Crystal record: Ca4GeP (P4/mmm)

This crystal was built from Ba4GeP (P4/mmm) by replacing Ba by Ca.

How was it computed?
We optimised the atoms and lattice with plane-wave r2SCAN in our DFT code, keeping the symmetry. For comparison we relaxed it with PBEsol (our DFT code).

Computing times, on virtual CPUs of a shared AMD EPYC server
Method | k-points | One run
r2SCAN (our DFT code) | 7×7×5 | 25 s on 1 CPU
PBEsol (our DFT code) | 7×7×5 | 13 s on 1 CPU
MS-PBEl (VASP) | 7×7×5 | not given
HSE06 (our DFT code) | 6×6×4 | 54 s on 2 CPUs
One run is the wall time to compute the 6-atom cell from scratch, at fixed geometry with those k-points, plus any analysis of its bands, orbitals and charges, which differs between methods.

The formation energy's elemental references include orthorhombic P. The plasma energy is the unscreened one, from the bands' slopes on the Fermi surface, which was sampled on a fine grid of its own, and not on the k-mesh. It is not the plasmon's energy, which is shifted by transitions between bands. Among metals that have been measured, Drude fits to optical data mostly come within 10% of such values for simple and noble metals. They are up to about 40% lower for transition metals and their compounds, and lower still for strongly correlated ones. The mean over directions is a root mean square. The resistivity is only the part that phonons cause in a perfect, ordered crystal, by the Boltzmann equation with harmonic phonons and no thermal expansion. In tests, half of 74 compounds measured 1.1 to 2 times r2SCAN's value, or 1.2 to 2.1 times PBEsol's, in part from their defects. A quarter measured more, carbides often several times as much, and a few about a third less than was computed. The mean over directions is the inverse of the mean conductivity, and is near a polycrystal's value.

What does the calculation predict?
Property | Method and value
Formation energy (eV/atom) | r2SCAN gives −0.902, PBEsol gives −0.789
Volume per atom (Å³) | r2SCAN gives 28.43, PBEsol gives 27.71
Resistivity from phonons at 300 K (mean over directions), in μΩ cm | r2SCAN gives 54.5, PBEsol gives 31.9
Drude plasma energy (mean over directions), in eV | r2SCAN gives 2.63, PBEsol gives 2.52

It has no band gap in r2SCAN, and the states at the Fermi level are mainly Ca d. It has none in HSE06 either.

What is known of its stability?
At 0 K, r2SCAN finds no imaginary vibration in a supercell of 108 atoms.

Where are the atoms?
The crystal is tetragonal (P4/mmm). Its primitive cell in extended XYZ format, in Å:
6
Lattice="4.9455 0 0 0 4.9455 0 0 0 6.9733" pbc="T T T"
P 2.473 2.473 3.487
Ge 0 0 0
Ca 0 2.473 1.764
Ca 0 2.473 5.21
Ca 2.473 0 1.764
Ca 2.473 0 5.21